Relaxed structures: ZrN

Films of ZrN with (001) faces were cut to different thicknesses. Each has the bulk's composition, and bare surfaces. The in-plane lattice was held at the bulk's, and all atoms relaxed.

The (001) surface of ZrN (Fm-3m), 4.6 Å film, relaxed in r2SCAN (our DFT code):
4
Lattice="3.243 0 0 0 3.243 0 0 0 15.2762" pbc="T T F"
N 1.621 1.621 6.475
Zr 0 0 6.57
Zr 1.621 1.621 8.706
N 0 0 8.801

The (001) surface of ZrN (Fm-3m), 4.6 Å film, relaxed in rev-vdW-DF2 (CP2K):
4
Lattice="3.2496 0 0 0 3.2496 0 0 0 15.2762" pbc="T T F"
N 1.625 1.625 6.487
Zr 0 0 6.558
Zr 1.625 1.625 8.718
N 0 0 8.789

The (001) surface of ZrN (Fm-3m), 6.8 Å film, relaxed in rev-vdW-DF2 (CP2K):
6
Lattice="3.2496 0 0 0 3.2496 0 0 0 17.5524" pbc="T T F"
N 1.625 1.625 6.41
Zr 0 0 6.607
N 0 0 8.776
Zr 1.625 1.625 8.776
Zr 0 0 10.946
N 1.625 1.625 11.142

The (001) surface of ZrN (Fm-3m), 9.1 Å film, relaxed in r2SCAN (our DFT code):
8
Lattice="3.243 0 0 0 3.243 0 0 0 19.8286" pbc="T T F"
N 1.621 1.621 6.446
Zr 0 0 6.593
N 0 0 8.722
Zr 1.621 1.621 8.813
Zr 0 0 11.016
N 1.621 1.621 11.106
Zr 1.621 1.621 13.236
N 0 0 13.382

The (001) surface of ZrN (Fm-3m), 9.1 Å film, relaxed in rev-vdW-DF2 (CP2K):
8
Lattice="3.2496 0 0 0 3.2496 0 0 0 19.8286" pbc="T T F"
N 1.625 1.625 6.439
Zr 0 0 6.578
N 0 0 8.721
Zr 1.625 1.625 8.807
Zr 0 0 11.022
N 1.625 1.625 11.108
Zr 1.625 1.625 13.25
N 0 0 13.39

The (001) surface of ZrN (Fm-3m), 11.4 Å film, relaxed in rev-vdW-DF2 (CP2K):
10
Lattice="3.2496 0 0 0 3.2496 0 0 0 22.1048" pbc="T T F"
N 1.625 1.625 6.401
Zr 0 0 6.571
N 0 0 8.757
Zr 1.625 1.625 8.762
Zr 0 0 11.052
N 1.625 1.625 11.052
N 0 0 13.348
Zr 1.625 1.625 13.343
Zr 0 0 15.533
N 1.625 1.625 15.704
